Relaxed structures: Pb5S2Se2Te

In Pb5S2Se2Te, one Pb atom in 15 (next to 3 S and 3 Se) was replaced by In, Sn or Sb. All runs used one cell of 30 atoms, in which the atoms and the lattice relaxed.

Pb5S2Se2Te (Cm), relaxed in r2SCAN:
{"group": "Cm", "cell": {"a": 7.553, "b": 4.359, "c": 17.974, "beta": 98.08}, "sites": [["Pb", "2a", 0.0026, 0, 0.0079], ["Pb", "2a", 0.1024, 0.5, 0.8075], ["Pb", "2a", 0.1935, 0, 0.5812], ["Pb", "2a", 0.298, 0.5, 0.3953], ["Pb", "2a", 0.4027, 0, 0.2089], ["S", "2a", 0.1008, 0, 0.3017], ["S", "2a", 0.4964, 0, 0.4885], ["Se", "2a", 0.2028, 0.5, 0.1078], ["Se", "2a", 0.3025, 0, 0.907], ["Te", "2a", 0.3982, 0.5, 0.6941]]}

Pb5S2Se2Te (Cm), relaxed in PBEsol:
{"group": "Cm", "cell": {"a": 7.458, "b": 4.304, "c": 17.752, "beta": 98.09}, "sites": [["Pb", "2a", 0.0027, 0, 0.0081], ["Pb", "2a", 0.1024, 0.5, 0.8075], ["Pb", "2a", 0.1934, 0, 0.5804], ["Pb", "2a", 0.2982, 0.5, 0.3952], ["Pb", "2a", 0.403, 0, 0.2093], ["S", "2a", 0.1008, 0, 0.3019], ["S", "2a", 0.4964, 0, 0.4885], ["Se", "2a", 0.2028, 0.5, 0.1081], ["Se", "2a", 0.3024, 0, 0.9071], ["Te", "2a", 0.3981, 0.5, 0.6939]]}

Pb5S2Se2Te (Cm), relaxed in HSE06:
{"group": "Cm", "cell": {"a": 7.54, "b": 4.353, "c": 17.959, "beta": 98.04}, "sites": [["Pb", "2a", 0.0024, 0, 0.0077], ["Pb", "2a", 0.1024, 0.5, 0.8074], ["Pb", "2a", 0.1937, 0, 0.5817], ["Pb", "2a", 0.2981, 0.5, 0.3956], ["Pb", "2a", 0.4026, 0, 0.2088], ["S", "2a", 0.1008, 0, 0.3016], ["S", "2a", 0.4965, 0, 0.4889], ["Se", "2a", 0.2027, 0.5, 0.1075], ["Se", "2a", 0.3025, 0, 0.9067], ["Te", "2a", 0.3983, 0.5, 0.6943]]}

In substituting for Pb (next to 3 S and 3 Se) in Pb5S2Se2Te (Cm), 1 in 15, relaxed in r2SCAN:
30
Lattice="-6.5234 3.7669 -0.0012 0.0005 -7.5329 -0.0012 2.1792 1.2582 17.6959" pbc="T T T"
Pb -2.155 -3.755 0.185
Pb -4.348 -0.016 0.18
Pb -0.014 0.009 0.181
Se -4.348 -2.576 1.971
Se 0.055 -2.48 1.957
Se -2.231 1.289 1.972
Pb 0.005 -5.024 3.696
Pb -2.173 -1.25 3.696
In -4.347 2.512 3.728
S -2.274 -3.824 5.273
S 0.108 -0.059 5.257
S -4.346 0.124 5.256
Pb -4.345 -2.529 6.965
Pb 0.012 -2.504 6.962
Pb -2.189 1.268 6.966
S 0.002 -5.019 8.626
S -2.171 -1.256 8.626
S -4.346 2.513 8.569
Pb -2.158 -3.757 10.274
Pb -4.346 -0.015 10.272
Pb -0.012 0.01 10.273
Te -4.35 -2.507 12.276
Te 0.006 -2.508 12.278
Te -2.172 1.252 12.277
Pb -0.002 -5.017 14.304
Pb -2.171 -1.26 14.304
Pb -4.336 2.519 14.314
Se -2.172 -3.765 16.096
Se -4.347 0.004 16.061
Se 0.004 0 16.063

In substituting for Pb (next to 3 S and 3 Se) in Pb5S2Se2Te (Cm), 1 in 15, relaxed in PBEsol:
30
Lattice="-6.4424 3.7208 -0.0016 0.0011 -7.4396 -0.0016 2.1535 1.2433 17.4711" pbc="T T T"
Pb -2.123 -3.706 0.182
Pb -4.294 -0.026 0.179
Pb -0.023 0.014 0.181
Se 0.063 -2.444 1.94
Se -4.293 -2.55 1.951
Se -2.208 1.277 1.953
Pb 0.002 -4.96 3.656
Pb -2.147 -1.239 3.656
In -4.293 2.482 3.68
S -2.23 -3.768 5.216
S 0.093 -0.049 5.203
S -4.29 0.106 5.202
Pb -4.294 -2.475 6.87
Pb -0.005 -2.483 6.87
Pb -2.143 1.238 6.871
S 0.004 -4.956 8.51
S -2.142 -1.238 8.51
S -4.292 2.482 8.472
Pb -2.144 -3.718 10.13
Pb -4.29 0 10.123
Pb 0.002 0.004 10.124
Te -4.296 -2.472 12.116
Te 0.009 -2.475 12.118
Te -2.142 1.235 12.118
Pb -0.006 -4.952 14.121
Pb -2.144 -1.249 14.121
Pb -4.276 2.491 14.126
Se -2.141 -3.716 15.899
Se -4.29 0.004 15.857
Se 0.006 0.002 15.858

In substituting for Pb (next to 3 S and 3 Se) in Pb5S2Se2Te (Cm), 1 in 15, relaxed in HSE06:
30
Lattice="-6.507 3.7579 -0.0003 0.001 -7.5141 -0.0003 2.1699 1.2528 17.7111" pbc="T T T"
Pb -2.148 -3.745 0.181
Pb -4.336 -0.021 0.177
Pb -0.018 0.013 0.177
Se -4.336 -2.561 1.959
Se 0.054 -2.474 1.962
Se -2.218 1.282 1.959
Pb -0.005 -5.011 3.69
Pb -2.172 -1.256 3.69
In -4.34 2.504 3.735
S -2.265 -3.813 5.271
S 0.101 -0.053 5.275
S -4.333 0.115 5.275
Pb -4.345 -2.522 6.972
Pb 0.008 -2.5 6.971
Pb -2.189 1.255 6.973
S 0.007 -5.006 8.644
S -2.163 -1.248 8.644
S -4.339 2.505 8.587
Pb -2.153 -3.748 10.298
Pb -4.339 -0.015 10.289
Pb -0.015 0.007 10.289
Te -4.338 -2.5 12.292
Te 0.005 -2.502 12.292
Te -2.166 1.25 12.293
Pb -0.006 -5.004 14.316
Pb -2.167 -1.261 14.316
Pb -4.329 2.511 14.318
Se -2.165 -3.755 16.101
Se -4.336 0.003 16.073
Se 0.002 0 16.073

Sn substituting for Pb (next to 3 S and 3 Se) in Pb5S2Se2Te (Cm), 1 in 15, relaxed in r2SCAN (doubtful: the cells may differ in a second way, such as a distortion that only some of them made, so their differences needn't come from the stated change):
30
Lattice="-6.5553 3.7601 0.0019 -0.0213 -7.5571 0.0019 2.1846 1.2613 17.7404" pbc="T T T"
Pb -2.137 -3.749 0.141
Pb -6.537 -3.797 0.152
Pb -4.358 0.022 0.15
Se -0.061 -2.55 1.894
Se -4.416 -2.611 1.959
Se -2.27 1.266 1.957
Pb 0.083 -4.994 3.711
Pb -2.105 -1.204 3.711
Sn -4.199 2.605 3.677
S -2.323 -3.856 5.277
S -4.4 -0.075 5.369
S -0.066 0.011 5.367
Pb -4.326 -2.469 7
Pb 0.108 -2.453 7
Pb -2.102 1.273 6.998
S -0.065 -5.051 8.665
S -2.229 -1.303 8.665
S -4.474 2.447 8.683
Pb -2.165 -3.765 10.301
Pb -4.357 -0.002 10.309
Pb 0.019 0.012 10.308
Te -4.432 -2.564 12.332
Te -0.063 -2.551 12.306
Te -2.237 1.229 12.33
Pb -0.006 -5.042 14.324
Pb -2.191 -1.257 14.324
Pb -4.368 2.508 14.332
Se -2.282 -3.832 16.11
Se -4.427 -0.053 16.102
Se -0.06 -0.023 16.1

Sn substituting for Pb (next to 3 S and 3 Se) in Pb5S2Se2Te (Cm), 1 in 15, relaxed in PBEsol:
30
Lattice="-6.448 3.7211 -0.0013 -0.0014 -7.4447 -0.0013 2.155 1.2442 17.5561" pbc="T T T"
Pb -2.138 -3.716 0.165
Pb -4.296 -0.009 0.166
Pb -0.005 0.007 0.167
Se -4.302 -2.516 1.921
Se 0.023 -2.468 1.921
Se -2.18 1.255 1.923
Pb 0.007 -4.959 3.678
Pb -2.142 -1.237 3.678
Sn -4.29 2.486 3.687
S -2.195 -3.748 5.261
S -4.301 0.043 5.263
S 0.037 -0.024 5.265
Pb -4.292 -2.473 6.922
Pb 0.005 -2.478 6.923
Pb -2.137 1.242 6.924
S -4.301 2.479 8.545
S -0.003 -4.964 8.558
S -2.152 -1.243 8.558
Pb -2.145 -3.72 10.187
Pb -4.294 0.003 10.186
Pb 0.006 0.003 10.187
Te -4.302 -2.481 12.176
Te 0 -2.481 12.177
Te -2.149 1.238 12.177
Pb 0.002 -4.957 14.189
Pb -2.143 -1.242 14.189
Pb -4.289 2.486 14.184
Se -2.15 -3.723 15.938
Se -4.298 -0.001 15.926
Se 0.001 0.001 15.928

Sn substituting for Pb (next to 3 S and 3 Se) in Pb5S2Se2Te (Cm), 1 in 15, relaxed in HSE06 (doubtful: the cells may differ in a second way, such as a distortion that only some of them made, so their differences needn't come from the stated change):
30
Lattice="-6.5443 3.7522 0.0043 -0.0227 -7.5437 0.0043 2.1716 1.2537 17.736" pbc="T T T"
Pb -6.526 -3.793 0.146
Pb -2.132 -3.741 0.137
Pb -4.351 0.023 0.141
Se -0.065 -2.548 1.892
Se -4.412 -2.606 1.959
Se -2.267 1.26 1.955
Pb 0.079 -4.987 3.703
Pb -2.105 -1.203 3.703
Sn -4.194 2.599 3.672
S -2.329 -3.855 5.279
S -4.401 -0.08 5.376
S -0.073 0.007 5.372
Pb -4.321 -2.462 6.999
Pb 0.108 -2.448 7.006
Pb -2.096 1.267 6.995
S -0.074 -5.048 8.678
S -2.235 -1.305 8.678
S -4.475 2.437 8.697
Pb -2.163 -3.759 10.308
Pb -4.354 -0.004 10.317
Pb 0.016 0.01 10.313
Te -4.432 -2.565 12.339
Te -0.07 -2.551 12.311
Te -2.241 1.223 12.335
Pb -0.013 -5.038 14.316
Pb -2.195 -1.258 14.316
Pb -4.366 2.499 14.328
Se -2.289 -3.831 16.105
Se -4.429 -0.06 16.1
Se -0.07 -0.028 16.096

Sn substituting for Pb (next to 3 S and 3 Se) in Pb5S2Se2Te (Cm), 1 in 15, relaxed in HISS+SOC (doubtful: the cells may differ in a second way, such as a distortion that only some of them made, so their differences needn't come from the stated change):
30
Lattice="-6.5819 3.6667 0.0397 -0.1155 -7.5334 0.0397 2.0718 1.1961 17.5349" pbc="T T T"
Pb -2.14 -3.724 0.143
Pb -6.583 -3.827 0.196
Pb -4.335 0.012 0.156
Se -0.169 -2.587 1.908
Se -4.567 -2.711 2.009
Se -2.36 1.201 1.969
Sn -4.213 2.545 3.642
Pb 0.063 -4.964 3.663
Pb -2.112 -1.197 3.663
S -2.513 -3.94 5.279
S -0.209 -0.054 5.349
S -4.578 -0.221 5.389
Pb 0.068 -2.45 6.921
Pb -2.097 1.26 6.915
Pb -4.383 -2.513 6.954
S -0.29 -5.128 8.632
S -2.43 -1.421 8.632
S -4.667 2.283 8.667
Pb -2.243 -3.784 10.204
Pb -4.423 -0.071 10.234
Pb -0.002 0.005 10.194
Te -0.252 -2.634 12.211
Te -2.41 1.107 12.244
Te -4.673 -2.707 12.284
Pb -0.109 -5.056 14.173
Pb -2.278 -1.299 14.173
Pb -4.443 2.413 14.193
Se -2.558 -3.966 16.007
Se -4.672 -0.228 15.993
Se -0.263 -0.132 15.953

Sb substituting for Pb (next to 3 S and 3 Se) in Pb5S2Se2Te (Cm), 1 in 15, relaxed in r2SCAN:
30
Lattice="-6.5904 3.7794 0.0071 -0.0222 -7.5971 0.0071 2.1755 1.256 17.5175" pbc="T T T"
Pb -2.216 -3.808 0.215
Pb -4.406 -0.013 0.217
Pb -0.002 -0.004 0.21
Se -0.046 -2.555 1.926
Se -4.409 -2.502 1.928
Se -2.159 1.237 1.921
Pb -0.029 -5.069 3.637
Pb -2.215 -1.283 3.637
Sb -4.402 2.515 3.827
S 0.243 -0.145 5.147
S -2.464 -3.951 5.154
S -4.405 0.27 5.155
Pb -4.422 -2.574 6.966
Pb -0.006 -2.531 6.953
Pb -2.228 1.262 6.959
S -4.407 2.512 8.425
S -0.024 -5.075 8.512
S -2.218 -1.276 8.512
Pb -2.205 -3.801 10.216
Pb -4.419 -0.05 10.21
Pb -0.041 0.003 10.202
Te -4.426 -2.562 12.146
Te -0.021 -2.54 12.142
Te -2.22 1.253 12.139
Pb -0.043 -5.075 14.206
Pb -2.227 -1.292 14.206
Pb -4.414 2.508 14.209
Se -2.234 -3.818 15.882
Se -4.423 -0.028 15.92
Se -0.024 -0.011 15.913

Sb substituting for Pb (next to 3 S and 3 Se) in Pb5S2Se2Te (Cm), 1 in 15, relaxed in PBEsol:
30
Lattice="-6.495 3.7367 0.0037 -0.0114 -7.4932 0.0037 2.1535 1.2433 17.2545" pbc="T T T"
Pb -2.165 -3.746 0.189
Pb -4.336 -0.019 0.193
Pb -0.012 0.004 0.189
Se -4.341 -2.567 1.957
Se 0.053 -2.465 1.954
Se -2.221 1.273 1.954
Pb -0.01 -4.997 3.623
Pb -2.171 -1.253 3.623
Sb -4.333 2.489 3.658
S -2.343 -3.848 5.112
S 0.144 -0.088 5.112
S -4.338 0.162 5.116
Pb -4.341 -2.501 6.794
Pb -0.003 -2.497 6.794
Pb -2.164 1.24 6.791
S -4.342 2.484 8.338
S -0.019 -5.002 8.394
S -2.18 -1.258 8.394
Pb -2.168 -3.747 9.993
Pb -4.339 -0.016 9.993
Pb -0.011 0.001 9.989
Te -4.35 -2.513 11.973
Te -0.014 -2.503 11.97
Te -2.179 1.239 11.97
Pb -0.02 -5 13.957
Pb -2.179 -1.261 13.957
Pb -4.341 2.485 13.953
Se -2.185 -3.757 15.717
Se -4.347 -0.016 15.696
Se -0.015 -0.007 15.692

Sb substituting for Pb (next to 3 S and 3 Se) in Pb5S2Se2Te (Cm), 1 in 15, relaxed in HSE06:
30
Lattice="-6.5862 3.7996 0.0012 -0.0026 -7.6036 0.0012 2.1912 1.2651 17.5069" pbc="T T T"
Pb -2.199 -3.804 0.205
Pb -4.391 -0.001 0.205
Pb 0.001 0.001 0.204
Se -0.051 -2.564 1.908
Se -4.393 -2.476 1.906
Se -2.144 1.236 1.905
Pb -0.004 -5.068 3.606
Pb -2.196 -1.27 3.606
Sb -4.392 2.532 3.844
S -2.463 -3.956 5.14
S 0.267 -0.156 5.137
S -4.393 0.308 5.139
Pb -4.394 -2.568 6.969
Pb 0.02 -2.522 6.964
Pb -2.224 1.281 6.968
S -4.391 2.533 8.415
S -0.005 -5.071 8.507
S -2.199 -1.27 8.507
Pb -2.172 -3.788 10.214
Pb -4.395 -0.039 10.214
Pb -0.034 0.015 10.213
Te -4.396 -2.548 12.13
Te 0.003 -2.532 12.129
Te -2.207 1.269 12.129
Pb -0.012 -5.068 14.189
Pb -2.201 -1.277 14.189
Pb -4.39 2.533 14.198
Se -2.199 -3.803 15.846
Se -4.396 -0.006 15.895
Se -0.007 -0.002 15.894
